Relaxed structures: Ca2PdAl3

Films of Ca2PdAl3 with (10-10) faces were cut to different thicknesses. Each has the bulk's composition, and bare surfaces. Indices refer to the conventional cell of the ordered crystal (P63/mmc). The in-plane lattice was held at the bulk's, and all atoms relaxed.

The (10-10) surface of Ca2PdAl3 (P63/mmc), 4.8 Å film, relaxed in r2SCAN:
12
Lattice="5.5866 0 0 0 8.9203 0 0 0 16.217" pbc="T T F"
Ca 0 0.349 6.316
Al 2.793 2.23 6.281
Ca 0 4.111 6.316
Al 1.433 6.69 7.663
Al 4.153 6.69 7.663
Pd 2.793 0 8.108
Pd 2.793 4.46 8.108
Al 1.433 2.23 8.554
Al 4.153 2.23 8.554
Ca 0 4.809 9.901
Al 2.793 6.69 9.936
Ca 0 8.571 9.901

The (10-10) surface of Ca2PdAl3 (P63/mmc), 4.8 Å film, relaxed in PBEsol:
12
Lattice="5.5685 0 0 0 8.81 0 0 0 16.217" pbc="T T F"
Ca 0 0.349 6.341
Al 2.784 2.203 6.301
Ca 0 4.056 6.341
Al 1.416 6.608 7.644
Al 4.152 6.608 7.644
Pd 2.784 0 8.108
Pd 2.784 4.405 8.108
Al 1.416 2.203 8.573
Al 4.152 2.203 8.573
Ca 0 4.754 9.876
Al 2.784 6.608 9.916
Ca 0 8.461 9.876

The (10-10) surface of Ca2PdAl3 (P63/mmc), 9.7 Å film, relaxed in r2SCAN:
24
Lattice="5.5866 0 0 0 8.9203 0 0 0 21.0424" pbc="T T F"
Ca 0 0.446 6.387
Ca 0 4.014 6.387
Al 2.793 2.23 6.529
Al 1.46 6.69 7.419
Al 4.126 6.69 7.419
Pd 2.793 4.499 8.159
Pd 2.793 8.882 8.159
Al 1.413 2.23 8.809
Al 4.173 2.23 8.809
Ca 0 4.976 9.745
Ca 0 8.405 9.745
Al 2.793 6.69 9.774
Ca 2.793 0.515 11.297
Al 0 2.23 11.268
Ca 2.793 3.945 11.297
Al 1.38 6.69 12.234
Al 4.206 6.69 12.234
Pd 0 0.039 12.883
Pd 0 4.421 12.883
Al 1.333 2.23 13.624
Al 4.254 2.23 13.624
Al 0 6.69 14.514
Ca 2.793 4.906 14.655
Ca 2.793 8.474 14.655

The (10-10) surface of Ca2PdAl3 (P63/mmc), 9.7 Å film, relaxed in PBEsol:
24
Lattice="5.5685 0 0 0 8.81 0 0 0 21.0424" pbc="T T F"
Ca 0 0.442 6.413
Ca 0 3.963 6.413
Al 2.784 2.203 6.532
Al 1.448 6.608 7.42
Al 4.121 6.608 7.42
Pd 2.784 4.44 8.168
Pd 2.784 8.775 8.168
Al 1.406 2.203 8.817
Al 4.162 2.203 8.817
Ca 0 4.908 9.748
Ca 0 8.307 9.748
Al 2.784 6.608 9.772
Ca 2.784 0.503 11.295
Al 0 2.203 11.27
Ca 2.784 3.902 11.295
Al 1.378 6.608 12.226
Al 4.191 6.608 12.226
Pd 0 0.035 12.874
Pd 0 4.37 12.874
Al 1.336 2.203 13.623
Al 4.232 2.203 13.623
Al 0 6.608 14.51
Ca 2.784 4.847 14.63
Ca 2.784 8.368 14.63

The (10-10) surface of Ca2PdAl3 (P63/mmc), 14.5 Å film, relaxed in r2SCAN:
36
Lattice="5.5866 0 0 0 8.9203 0 0 0 25.8679" pbc="T T F"
Ca 0 0.451 6.393
Ca 0 4.009 6.393
Al 2.793 2.23 6.542
Al 1.461 6.69 7.402
Al 4.125 6.69 7.402
Pd 2.793 4.491 8.14
Pd 2.793 8.889 8.14
Al 1.405 2.23 8.812
Al 4.182 2.23 8.812
Ca 0 4.963 9.722
Al 2.793 6.69 9.749
Ca 0 8.418 9.722
Ca 2.793 0.531 11.299
Al 0 2.23 11.329
Ca 2.793 3.929 11.299
Al 1.372 6.69 12.162
Al 4.215 6.69 12.162
Pd 0 0 12.934
Pd 0 4.46 12.934
Al 1.372 2.23 13.706
Al 4.215 2.23 13.706
Al 0 6.69 14.539
Ca 2.793 4.991 14.569
Ca 2.793 8.389 14.569
Ca 0 0.502 16.146
Al 2.793 2.23 16.119
Ca 0 3.958 16.146
Al 1.405 6.69 17.056
Al 4.182 6.69 17.056
Pd 2.793 0.031 17.728
Pd 2.793 4.429 17.728
Al 1.461 2.23 18.466
Al 4.125 2.23 18.466
Al 2.793 6.69 19.325
Ca 0 4.912 19.475
Ca 0 8.469 19.475

The (10-10) surface of Ca2PdAl3 (P63/mmc), 14.5 Å film, relaxed in PBEsol:
36
Lattice="5.5685 0 0 0 8.81 0 0 0 25.8679" pbc="T T F"
Ca 0 0.447 6.426
Ca 0 3.958 6.426
Al 2.784 2.203 6.554
Al 1.447 6.608 7.409
Al 4.121 6.608 7.409
Pd 2.784 4.433 8.161
Pd 2.784 8.782 8.161
Al 1.398 2.203 8.83
Al 4.17 2.203 8.83
Ca 0 4.899 9.732
Ca 0 8.316 9.732
Al 2.784 6.608 9.753
Ca 2.784 0.518 11.303
Al 0 2.203 11.332
Ca 2.784 3.887 11.303
Al 1.367 6.608 12.165
Al 4.202 6.608 12.165
Pd 0 0 12.934
Pd 0 4.405 12.934
Al 1.367 2.203 13.703
Al 4.202 2.203 13.703
Al 0 6.608 14.535
Ca 2.784 4.923 14.565
Ca 2.784 8.292 14.565
Ca 0 0.494 16.136
Al 2.784 2.203 16.115
Ca 0 3.911 16.136
Al 1.398 6.608 17.038
Al 4.17 6.608 17.038
Pd 2.784 0.028 17.707
Pd 2.784 4.377 17.707
Al 1.447 2.203 18.459
Al 4.121 2.203 18.459
Al 2.784 6.608 19.314
Ca 0 4.852 19.442
Ca 0 8.363 19.442
